Ti3MoAl2 (P-3m1)

The starting structure is a calculated one, made by putting other elements into a structure from the Materials Project or the Crystallography Open Database and relaxing it with the learned potential PET-OMat.

The geometry is from r2SCAN (our DFT code, 500 eV cutoff) under symmetry constraints. Values from PBEsol (our DFT code) follow a separate relaxation.

Computing times, on virtual CPUs of a shared AMD EPYC server
Method | k-points | One run
r2SCAN (our DFT code) | 9×9×7 | 36 s on 1 CPU
PBEsol (our DFT code) | 9×9×7 | 16 s on 1 CPU
SCAN+rVV10 (VASP) | 9×9×7 | not given
revTPSS (VASP) | 9×9×7 | not given
HSE06 (our DFT code) | 7×7×6 | 2.8 min on 2 CPUs
One run is the wall time to compute the 6-atom cell from scratch, at fixed geometry with those k-points, plus any analysis of its bands, orbitals and charges, which differs between methods.

The plasma energy is the unscreened one, from the bands' slopes on the Fermi surface, which was sampled on a fine grid of its own, and not on the k-mesh. It is not the plasmon's energy, which is shifted by transitions between bands. Among metals that have been measured, Drude fits to optical data mostly come within 10% of such values for simple and noble metals. They are up to about 40% lower for transition metals and their compounds, and lower still for strongly correlated ones. The mean over directions is a root mean square. The product ρλ of resistivity and mean free path follows from the Fermi surface alone, which was sampled on a fine grid of its own, and not on the k-mesh. It assumes one mean free path λ for all electrons, and gives neither ρ nor λ by itself. The smaller it is, the less resistivity a thin film's or wire's surfaces add. As a guide to real films it is rough: among metals that have been measured, fits to resistivity against thickness match it for some, and are larger for most, at times tenfold. The mean over directions is a harmonic one.

data_Ti3MoAl2
_symmetry_space_group_name_H-M 'P-3m1'
_symmetry_Int_Tables_number 164
_cell_length_a 4.476
_cell_length_b 4.476
_cell_length_c 5.511
_cell_angle_alpha 90
_cell_angle_beta 90
_cell_angle_gamma 120
loop_
_atom_site_label
_atom_site_fract_x
_atom_site_fract_y
_atom_site_fract_z
Al1 0.6667 0.3333 0.194
Ti1 0 0 0
Ti2 0.3333 0.6667 0.3236
Mo1 0 0 0.5

At 0 K, r2SCAN finds no imaginary vibration in a supercell of 108 atoms.

Formation energy (eV/atom): r2SCAN gives −0.428, PBEsol gives −0.382
Volume per atom (Å³): r2SCAN gives 15.94, PBEsol gives 15.62
Drude plasma energy (mean over directions), in eV: r2SCAN gives 1.55, PBEsol gives 1.59
Resistivity times mean free path, ρλ (mean over directions), in 10⁻¹⁶ Ω m²: r2SCAN gives 44.1, PBEsol gives 40.4

It has no band gap in r2SCAN, and the states at the Fermi level are mainly Ti d. The force field EAM disagrees on the volume per atom, giving 17.68 Å³.